Relaxed structures: Fe2Co5Pt

The amount of Al in Fe2Co5Pt was varied, by putting it in place of one Co atom (next to 6 Co and 6 Fe) in cells of 32 and 8 atoms. In each cell the atoms and the lattice relaxed.

Fe2Co5Pt (R3m), spin-polarized, relaxed in r2SCAN:
{"group": "R3m", "cell": {"a": 2.613, "c": 48.299}, "sites": [["Co", "3a", 0, 0, 0.127], ["Co", "3a", 0, 0, 0.2491], ["Co", "3a", 0, 0, 0.5014], ["Co", "3a", 0, 0, 0.7537], ["Co", "3a", 0, 0, 0.9955], ["Fe", "3a", 0, 0, 0.6231], ["Fe", "3a", 0, 0, 0.8754], ["Pt", "3a", 0, 0, 0.3748]]}

Al substituting for Co (next to 6 Co and 6 Fe) in Fe2Co5Pt (R3m), 5% Al, spin-polarized, relaxed in PBEsol:
{"group": "R3m", "cell": {"a": 5.114, "c": 48.654}, "sites": [["Al", "3a", 0, 0, 0.7511], ["Co", "3a", 0, 0, 0.0032], ["Co", "3a", 0, 0, 0.2461], ["Co", "3a", 0, 0, 0.4999], ["Co", "3a", 0, 0, 0.8731], ["Co", "9b", 0.0005, 0.5002, 0.7509], ["Co", "9b", 0.0007, 0.5004, 0.8733], ["Co", "9b", 0.0024, 0.5012, 0.0032], ["Co", "9b", 0.1669, 0.3337, 0.5794], ["Co", "9b", 0.168, 0.3359, 0.8329], ["Fe", "3a", 0, 0, 0.125], ["Fe", "3a", 0, 0, 0.3772], ["Fe", "9b", 0.0027, 0.5013, 0.1259], ["Fe", "9b", 0.1677, 0.3354, 0.7096], ["Pt", "3a", 0, 0, 0.6247], ["Pt", "9b", 0, 0.5, 0.6246]]}

Al substituting for Co (next to 6 Co and 6 Fe) in Fe2Co5Pt (R3m), 5% Al, spin-polarized, relaxed in r2SCAN:
{"group": "R3m", "cell": {"a": 5.206, "c": 48.955}, "sites": [["Al", "3a", 0, 0, 0.2493], ["Co", "3a", 0, 0, 0.1266], ["Co", "3a", 0, 0, 0.4998], ["Co", "3a", 0, 0, 0.7535], ["Co", "3a", 0, 0, 0.997], ["Co", "9b", 0.0019, 0.501, 0.5005], ["Co", "9b", 0.1667, 0.3334, 0.583], ["Co", "9b", 0.167, 0.334, 0.4597], ["Co", "9b", 0.1673, 0.3346, 0.0868], ["Co", "9b", 0.1678, 0.3356, 0.3294], ["Fe", "3a", 0, 0, 0.6233], ["Fe", "3a", 0, 0, 0.8756], ["Fe", "9b", 0.0007, 0.5003, 0.6244], ["Fe", "9b", 0.1677, 0.3354, 0.2077], ["Pt", "3a", 0, 0, 0.3749], ["Pt", "9b", 0.1667, 0.3333, 0.7085]]}

Al substituting for Co (next to 6 Co and 6 Fe) in Fe2Co5Pt (R3m), 20% Al, spin-polarized, relaxed in PBEsol:
8
Lattice="-2.5719 0 0 1.2859 -2.2273 0 1.2859 0.7424 16.1643" pbc="T T T"
Pt -1.286 -0.742 2.038
Co 0 -1.485 4.233
Co 0 0 6.141
Co 1.286 -0.742 8.105
Fe 0 -1.485 10.042
Al 0 0 12.077
Fe 1.286 -0.742 14.104
Co 0 -1.485 16
